Relaxed structures: Zr8ZnN4

One point defect at a time was put into Zr8ZnN4: N vacancy; Zn interstitial. The perfect cell has 26 atoms. Its lattice was held, and the atoms relaxed.

Zr8ZnN4 (P-1), relaxed in r2SCAN:
{"group": "P-1", "cell": {"a": 3.292, "b": 8.165, "c": 8.165, "alpha": 87.67, "beta": 78.37, "gamma": 78.37}, "sites": [["N", "2i", 0.1546, 0.5286, 0.162], ["N", "2i", 0.3167, 0.8379, 0.5286], ["Zn", "1a", 0, 0, 0], ["Zr", "2i", 0.041, 0.2988, 0.6189], ["Zr", "2i", 0.318, 0.0371, 0.3269], ["Zr", "2i", 0.3396, 0.619, 0.7013], ["Zr", "2i", 0.3552, 0.3269, 0.9628]]}

Zr8ZnN4 (started in P-1), relaxed in PBEsol (doubtful: it relaxed to a cell whose proportions differ from the given one's by over 8%):
{"group": "C2/m", "cell": {"a": 15.866, "b": 3.261, "c": 11.219, "beta": 135.0}, "sites": [["N", "4i", 0.1549, 0, 0.8369], ["N", "4i", 0.182, 0.5, 0.5271], ["Zn", "2a", 0, 0, 0], ["Zr", "4i", 0.0411, 0, 0.3808], ["Zr", "4i", 0.1454, 0.5, 0.9632], ["Zr", "4i", 0.1601, 0.5, 0.7012], ["Zr", "4i", 0.1823, 0.5, 0.3276]]}

Zr8ZnN4 (P-1), relaxed in r2SCAN+D3(BJ)-ATM:
{"group": "P-1", "cell": {"a": 3.283, "b": 8.138, "c": 8.138, "alpha": 87.67, "beta": 78.36, "gamma": 78.36}, "sites": [["N", "2i", 0.1547, 0.1619, 0.5287], ["N", "2i", 0.3167, 0.5287, 0.8382], ["Zn", "1a", 0, 0, 0], ["Zr", "2i", 0.0415, 0.6189, 0.2986], ["Zr", "2i", 0.3185, 0.3258, 0.0371], ["Zr", "2i", 0.3398, 0.7013, 0.6188], ["Zr", "2i", 0.3556, 0.963, 0.3258]]}

A neutral N vacancy in Zr8ZnN4 (P-1), 26-atom cell, relaxed in r2SCAN:
25
Lattice="0 0 -6.5842 -5.6547 5.6547 1.6461 5.6547 5.6547 1.6461" pbc="T T T"
Zn 0 0.026 -6.569
Zr 1.662 2.045 -4.937
N -2.082 3.903 -4.946
Zr 1.751 5.205 -4.94
N 1.733 3.589 -3.287
Zr -0.487 3.777 -3.29
Zr -3.569 4.019 -3.292
N -1.755 7.739 -3.3
Zr 3.64 7.26 -3.225
Zr 0.451 7.505 -3.223
Zn -5.613 5.631 -1.668
Zr 1.653 2.039 -1.646
N -2.083 3.889 -1.639
Zr 1.768 5.185 -1.644
Zr -1.777 6.111 -1.646
N 2.04 7.417 -1.642
Zr -1.638 9.264 -1.646
Zr 3.663 7.254 -0.076
Zr 0.458 7.506 -0.071
N 1.734 3.586 -0.003
Zr -0.5 3.759 0
Zr -3.607 4.123 0.001
N -1.748 7.744 0.01
Zr -1.757 6.12 1.648
Zr -1.649 9.267 1.649

A neutral N vacancy in Zr8ZnN4 (P-1), 26-atom cell, relaxed in PBEsol (doubtful: it relaxed to a cell whose proportions differ from the given one's by over 8%):
25
Lattice="0 0 -6.5223 -5.6094 5.6094 1.6306 5.6094 5.6094 1.6306" pbc="T T T"
Zn -0.001 0.019 -6.506
Zr 1.652 2.033 -4.891
N -2.056 3.867 -4.9
Zr 1.747 5.168 -4.894
N 1.719 3.573 -3.259
Zr -0.484 3.748 -3.259
Zr -3.545 3.98 -3.261
N -1.742 7.665 -3.267
Zr 3.611 7.204 -3.2
Zr 0.448 7.45 -3.202
Zn -5.572 5.583 -1.653
Zr 1.643 2.025 -1.63
N -2.056 3.854 -1.622
Zr 1.759 5.145 -1.628
Zr -1.767 6.062 -1.631
N 2.025 7.356 -1.628
Zr -1.632 9.188 -1.63
Zr 3.631 7.199 -0.071
Zr 0.457 7.449 -0.059
N 1.718 3.569 0
Zr -0.496 3.734 0
Zr -3.583 4.087 0.001
N -1.734 7.665 0.009
Zr -1.753 6.07 1.634
Zr -1.641 9.192 1.632

A neutral N vacancy in Zr8ZnN4 (P-1), 26-atom cell, relaxed in r2SCAN+D3(BJ)-ATM:
25
Lattice="0 0 -6.5667 -5.6362 5.6362 1.6417 5.6362 5.6362 1.6417" pbc="T T T"
Zn -0.001 0.026 -6.549
Zr 1.652 2.032 -4.924
N -2.078 3.888 -4.934
Zr 1.746 5.19 -4.927
N 1.728 3.577 -3.279
Zr -0.487 3.763 -3.281
Zr -3.564 4.012 -3.284
N -1.749 7.715 -3.291
Zr 3.633 7.231 -3.219
Zr 0.453 7.482 -3.218
Zn -5.594 5.613 -1.666
Zr 1.643 2.026 -1.642
N -2.079 3.873 -1.634
Zr 1.762 5.167 -1.639
Zr -1.77 6.091 -1.642
N 2.036 7.393 -1.638
Zr -1.627 9.24 -1.642
Zr 3.657 7.224 -0.074
Zr 0.459 7.482 -0.067
N 1.729 3.573 -0.002
Zr -0.5 3.746 0
Zr -3.604 4.113 0.001
N -1.742 7.72 0.01
Zr -1.751 6.101 1.645
Zr -1.637 9.245 1.644

A neutral Zn interstitial in Zr8ZnN4 (P-1), 26-atom cell, relaxed in r2SCAN:
{"group": "P-1", "cell": {"a": 6.584, "b": 8.165, "c": 8.165, "alpha": 87.67, "beta": 78.37, "gamma": 78.37}, "sites": [["N", "2i", 0.0773, 0.526, 0.1634], ["N", "2i", 0.1599, 0.8349, 0.5245], ["N", "2i", 0.3398, 0.167, 0.4734], ["N", "2i", 0.4221, 0.4783, 0.8331], ["Zn", "1d", 0.5, 0, 0], ["Zn", "2i", 0.045, 0.8924, 0.917], ["Zr", "2i", 0.0193, 0.2994, 0.621], ["Zr", "2i", 0.1636, 0.0347, 0.3358], ["Zr", "2i", 0.1681, 0.6215, 0.7008], ["Zr", "2i", 0.1834, 0.3355, 0.9594], ["Zr", "2i", 0.3296, 0.6676, 0.0408], ["Zr", "2i", 0.3297, 0.3786, 0.2975], ["Zr", "2i", 0.3477, 0.9655, 0.6655], ["Zr", "2i", 0.4795, 0.6988, 0.3818]]}

A neutral Zn interstitial in Zr8ZnN4 (P-1), 26-atom cell, relaxed in PBEsol (doubtful: it relaxed to a cell whose proportions differ from the given one's by over 8%):
{"group": "P-1", "cell": {"a": 6.522, "b": 8.099, "c": 8.099, "alpha": 87.68, "beta": 78.38, "gamma": 78.38}, "sites": [["N", "2i", 0.0773, 0.5254, 0.1643], ["N", "2i", 0.1604, 0.8342, 0.524], ["N", "2i", 0.3392, 0.1679, 0.4754], ["N", "2i", 0.4223, 0.4796, 0.8318], ["Zn", "1d", 0.5, 0, 0], ["Zn", "2i", 0.0455, 0.8918, 0.9162], ["Zr", "2i", 0.0194, 0.2986, 0.6213], ["Zr", "2i", 0.1637, 0.035, 0.3363], ["Zr", "2i", 0.1683, 0.6207, 0.7004], ["Zr", "2i", 0.1832, 0.3363, 0.9596], ["Zr", "2i", 0.3293, 0.3788, 0.2979], ["Zr", "2i", 0.3299, 0.6668, 0.0405], ["Zr", "2i", 0.3484, 0.9649, 0.6651], ["Zr", "2i", 0.4793, 0.699, 0.3815]]}

A neutral Zn interstitial in Zr8ZnN4 (P-1), 26-atom cell, relaxed in r2SCAN+D3(BJ)-ATM:
{"group": "P-1", "cell": {"a": 6.567, "b": 8.138, "c": 8.138, "alpha": 87.67, "beta": 78.36, "gamma": 78.36}, "sites": [["N", "2i", 0.0773, 0.526, 0.1632], ["N", "2i", 0.1598, 0.8351, 0.5247], ["N", "2i", 0.3399, 0.1668, 0.4734], ["N", "2i", 0.4221, 0.4784, 0.8332], ["Zn", "1d", 0.5, 0, 0], ["Zn", "2i", 0.045, 0.8925, 0.917], ["Zr", "2i", 0.0194, 0.2993, 0.6209], ["Zr", "2i", 0.164, 0.0344, 0.3351], ["Zr", "2i", 0.1681, 0.6214, 0.7008], ["Zr", "2i", 0.1838, 0.3348, 0.9594], ["Zr", "2i", 0.3295, 0.6684, 0.0408], ["Zr", "2i", 0.3297, 0.3787, 0.2974], ["Zr", "2i", 0.3476, 0.9657, 0.6663], ["Zr", "2i", 0.4794, 0.6988, 0.3819]]}
